Relaxed structures: La3Rh7Au2

One point defect at a time was put into La3Rh7Au2: Rh vacancy (6-fold site); La-on-Rh antisite (6-fold site); La-on-Au antisite. The perfect cell has 36 atoms. Its lattice was held, and the atoms relaxed.

La3Rh7Au2 (C2/m), relaxed in r2SCAN:
{"group": "C2/m", "cell": {"a": 9.359, "b": 5.403, "c": 9.403, "beta": 109.38}, "sites": [["Au", "4i", 0.1665, 0.5, 0.9994], ["La", "2a", 0, 0, 0], ["La", "4i", 0.139, 0, 0.4169], ["Rh", "2d", 0, 0.5, 0.5], ["Rh", "4i", 0.087, 0.5, 0.2567], ["Rh", "8j", 0.1652, 0.2478, 0.7432]]}

La3Rh7Au2 (C2/m), relaxed in PBEsol:
{"group": "C2/m", "cell": {"a": 9.278, "b": 5.357, "c": 9.314, "beta": 109.39}, "sites": [["Au", "4i", 0.1665, 0.5, 0.9993], ["La", "2a", 0, 0, 0], ["La", "4i", 0.1393, 0, 0.4178], ["Rh", "2d", 0, 0.5, 0.5], ["Rh", "4i", 0.0868, 0.5, 0.2563], ["Rh", "8j", 0.1653, 0.2479, 0.7436]]}

A neutral Rh vacancy (6-fold site) in La3Rh7Au2 (C2/m), 36-atom cell, relaxed in r2SCAN:
{"group": "C2/m", "cell": {"a": 9.359, "b": 16.21, "c": 9.403, "beta": 109.38}, "sites": [["Au", "4i", 0.1683, 0, 0.0057], ["Au", "8j", 0.1652, 0.3331, 0.9968], ["La", "2b", 0, 0.5, 0], ["La", "4g", 0, 0.1672, 0], ["La", "4i", 0.142, 0.5, 0.4147], ["La", "8j", 0.1362, 0.1643, 0.4151], ["Rh", "4h", 0, 0.3315, 0.5], ["Rh", "4i", 0.0815, 0, 0.2526], ["Rh", "8j", 0.0876, 0.3325, 0.259], ["Rh", "8j", 0.1633, 0.4175, 0.7365], ["Rh", "8j", 0.1658, 0.249, 0.7419], ["Rh", "8j", 0.169, 0.0831, 0.7536]]}

A neutral Rh vacancy (6-fold site) in La3Rh7Au2 (C2/m), 36-atom cell, relaxed in PBEsol:
{"group": "C2/m", "cell": {"a": 9.278, "b": 16.07, "c": 9.314, "beta": 109.39}, "sites": [["Au", "4i", 0.1676, 0, 0.0045], ["Au", "8j", 0.1656, 0.3334, 0.9974], ["La", "2b", 0, 0.5, 0], ["La", "4g", 0, 0.1673, 0], ["La", "4i", 0.1424, 0.5, 0.4158], ["La", "8j", 0.1366, 0.1644, 0.4162], ["Rh", "4h", 0, 0.3317, 0.5], ["Rh", "4i", 0.0823, 0, 0.2533], ["Rh", "8j", 0.0874, 0.3325, 0.2583], ["Rh", "8j", 0.1634, 0.4176, 0.7378], ["Rh", "8j", 0.1661, 0.2492, 0.7426], ["Rh", "8j", 0.1681, 0.0831, 0.752]]}

A neutral La-on-Rh antisite (6-fold site) in La3Rh7Au2 (C2/m), 36-atom cell, relaxed in r2SCAN:
{"group": "C2/m", "cell": {"a": 9.359, "b": 16.21, "c": 9.403, "beta": 109.38}, "sites": [["Au", "4i", 0.1665, 0, 0.9926], ["Au", "8j", 0.1667, 0.3328, 0.0002], ["La", "2b", 0, 0.5, 0], ["La", "2c", 0, 0, 0.5], ["La", "4g", 0, 0.1666, 0], ["La", "4i", 0.1214, 0.5, 0.4084], ["La", "8j", 0.1435, 0.1746, 0.4079], ["Rh", "4h", 0, 0.3348, 0.5], ["Rh", "4i", 0.0936, 0, 0.2548], ["Rh", "8j", 0.0856, 0.3321, 0.2546], ["Rh", "8j", 0.1639, 0.4181, 0.7474], ["Rh", "8j", 0.1653, 0.0873, 0.7384], ["Rh", "8j", 0.1667, 0.2508, 0.7436]]}

A neutral La-on-Rh antisite (6-fold site) in La3Rh7Au2 (C2/m), 36-atom cell, relaxed in PBEsol:
{"group": "C2/m", "cell": {"a": 9.278, "b": 16.07, "c": 9.314, "beta": 109.39}, "sites": [["Au", "4i", 0.1665, 0, 0.9937], ["Au", "8j", 0.1666, 0.3329, 0.9998], ["La", "2b", 0, 0.5, 0], ["La", "2c", 0, 0, 0.5], ["La", "4g", 0, 0.1667, 0], ["La", "4i", 0.1226, 0.5, 0.4097], ["La", "8j", 0.1436, 0.1741, 0.4092], ["Rh", "4h", 0, 0.3344, 0.5], ["Rh", "4i", 0.0927, 0, 0.2547], ["Rh", "8j", 0.0857, 0.3323, 0.2547], ["Rh", "8j", 0.1641, 0.4179, 0.7467], ["Rh", "8j", 0.166, 0.0871, 0.74], ["Rh", "8j", 0.1664, 0.2505, 0.7439]]}

A neutral La-on-Au antisite in La3Rh7Au2 (C2/m), 36-atom cell, relaxed in r2SCAN:
36
Lattice="-8.1049 4.6794 0 0 9.3588 0 -2.7016 -1.5598 -8.8702" pbc="T T T"
Au -5.292 0.064 -8.864
La -2.694 1.564 -8.793
La -5.627 3.221 -8.802
La -2.726 7.555 -8.802
Rh -8.109 3.132 -6.614
Rh -6.769 5.444 -6.624
Rh -4.044 5.45 -6.614
Rh -5.397 7.804 -6.635
Rh -9.476 10.133 -6.624
Rh -6.747 10.142 -6.635
Rh -4.095 0.755 -6.47
Rh -2.719 3.16 -6.495
Rh -9.429 5.424 -6.495
La -8.074 7.817 -5.271
La -5.437 3.148 -5.138
La -2.694 7.756 -5.138
Rh -5.37 6.221 -4.474
Rh -8.104 10.957 -4.474
Rh -2.73 1.544 -4.38
La -8.112 4.696 -3.673
La -2.69 4.665 -3.673
La -5.398 9.362 -3.742
Rh -6.732 7.033 -2.369
Rh -8.081 9.371 -2.369
Rh -1.336 2.348 -2.305
Rh -5.389 4.677 -2.274
Rh -4.035 7.018 -2.281
Rh -1.346 7.033 -2.274
Rh -6.746 11.714 -2.281
Rh -4.061 2.34 -2.231
Rh -2.705 9.351 -2.231
La -5.179 9.488 -0.125
Au -0.012 6.119 -0.025
Au -5.513 6.288 -0.025
Au -2.709 7.767 -0.005
Au -5.435 12.488 -0.005

A neutral La-on-Au antisite in La3Rh7Au2 (C2/m), 36-atom cell, relaxed in PBEsol:
36
Lattice="-8.0348 4.6389 0 0 9.2778 0 -2.6783 -1.5463 -8.7854" pbc="T T T"
Au -5.271 0.049 -8.783
La -2.672 1.55 -8.737
La -5.54 3.182 -8.746
La -2.693 7.528 -8.746
Rh -8.039 3.104 -6.551
Rh -6.709 5.401 -6.56
Rh -4.01 5.403 -6.551
Rh -5.351 7.738 -6.566
Rh -9.39 10.045 -6.56
Rh -6.688 10.052 -6.566
Rh -2.688 3.132 -6.451
Rh -9.345 5.384 -6.451
Rh -4.056 0.751 -6.429
La -8.005 7.749 -5.177
La -5.388 3.114 -5.094
La -2.676 7.694 -5.094
Rh -5.326 6.167 -4.424
Rh -8.035 10.859 -4.424
Rh -2.706 1.53 -4.349
La -8.043 4.646 -3.663
La -2.676 4.628 -3.663
La -5.347 9.284 -3.691
Rh -1.333 2.323 -2.279
Rh -5.348 4.632 -2.25
Rh -6.677 6.964 -2.33
Rh -4.001 6.957 -2.253
Rh -1.341 6.969 -2.25
Rh -8.021 9.291 -2.33
Rh -6.689 11.612 -2.253
Rh -4.026 2.322 -2.215
Rh -2.68 9.269 -2.215
Au -0.009 6.094 -0.021
Au -5.44 6.222 -0.021
Au -2.681 7.709 -0.003
La -5.169 9.386 -0.048
Au -5.378 12.38 -0.003
